Relaxed structures: In5P4As

In In5P4As, every In atom was replaced by Al or Ga. Each began in the structure of In5P4As, and the atoms and the lattice relaxed within its symmetry.

In5P4As (Imm2), relaxed in r2SCAN (our DFT code):
{"group": "Imm2", "cell": {"a": 4.206, "b": 21.028, "c": 5.943}, "sites": [["As", "2b", 0, 0.5, 0.2493], ["In", "2a", 0, 0, 0.012], ["In", "4d", 0, 0.1999, 0.997], ["In", "4d", 0, 0.397, 0.997], ["P", "4d", 0, 0.1014, 0.2505], ["P", "4d", 0, 0.2987, 0.2498]]}

In5P4As (Imm2), relaxed in PBEsol (our DFT code):
{"group": "Imm2", "cell": {"a": 4.188, "b": 20.931, "c": 5.914}, "sites": [["As", "2b", 0, 0.5, 0.7509], ["In", "2a", 0, 0, 0.9875], ["In", "4d", 0, 0.1998, 0.0032], ["In", "4d", 0, 0.3969, 0.0031], ["P", "4d", 0, 0.1014, 0.7494], ["P", "4d", 0, 0.2986, 0.7501]]}

In5P4As (Imm2), relaxed in r2SCAN+D3(BJ) (our DFT code):
{"group": "Imm2", "cell": {"a": 4.187, "b": 20.932, "c": 5.915}, "sites": [["As", "2b", 0, 0.5, 0.7508], ["In", "2a", 0, 0, 0.9879], ["In", "4d", 0, 0.1998, 0.0031], ["In", "4d", 0, 0.397, 0.0029], ["P", "4d", 0, 0.1014, 0.7495], ["P", "4d", 0, 0.2986, 0.7501]]}

In5P4As (Imm2), relaxed in LDA (CP2K):
{"group": "Imm2", "cell": {"a": 4.161, "b": 20.795, "c": 5.875}, "sites": [["As", "2b", 0, 0.5, 0.2492], ["In", "2a", 0, 0, 0.0124], ["In", "4d", 0, 0.1998, 0.9967], ["In", "4d", 0, 0.3969, 0.997], ["P", "4d", 0, 0.1014, 0.2506], ["P", "4d", 0, 0.2985, 0.2499]]}

Ga5P4As (Imm2), relaxed in r2SCAN (our DFT code):
{"group": "Imm2", "cell": {"a": 3.886, "b": 19.424, "c": 5.49}, "sites": [["As", "2b", 0, 0.5, 0.2498], ["Ga", "2a", 0, 0, 0.0132], ["Ga", "4d", 0, 0.1999, 0.997], ["Ga", "4d", 0, 0.3967, 0.9965], ["P", "4d", 0, 0.1015, 0.2504], ["P", "4d", 0, 0.2986, 0.2497]]}

Ga5P4As (Imm2), relaxed in PBEsol (our DFT code):
{"group": "Imm2", "cell": {"a": 3.879, "b": 19.382, "c": 5.477}, "sites": [["As", "2b", 0, 0.5, 0.2497], ["Ga", "2a", 0, 0, 0.0137], ["Ga", "4d", 0, 0.1999, 0.9968], ["Ga", "4d", 0, 0.3965, 0.9964], ["P", "4d", 0, 0.1015, 0.2505], ["P", "4d", 0, 0.2985, 0.2498]]}

Ga5P4As (Imm2), relaxed in r2SCAN+D3(BJ) (our DFT code):
{"group": "Imm2", "cell": {"a": 3.869, "b": 19.335, "c": 5.465}, "sites": [["As", "2b", 0, 0.5, 0.7503], ["Ga", "2a", 0, 0, 0.9867], ["Ga", "4d", 0, 0.1999, 0.0031], ["Ga", "4d", 0, 0.3967, 0.0035], ["P", "4d", 0, 0.1015, 0.7496], ["P", "4d", 0, 0.2986, 0.7503]]}

Ga5P4As (Imm2), relaxed in LDA (CP2K):
{"group": "Imm2", "cell": {"a": 3.853, "b": 19.255, "c": 5.441}, "sites": [["As", "2b", 0, 0.5, 0.2498], ["Ga", "2a", 0, 0, 0.0139], ["Ga", "4d", 0, 0.1999, 0.9966], ["Ga", "4d", 0, 0.3965, 0.9964], ["P", "4d", 0, 0.1015, 0.2505], ["P", "4d", 0, 0.2985, 0.2497]]}
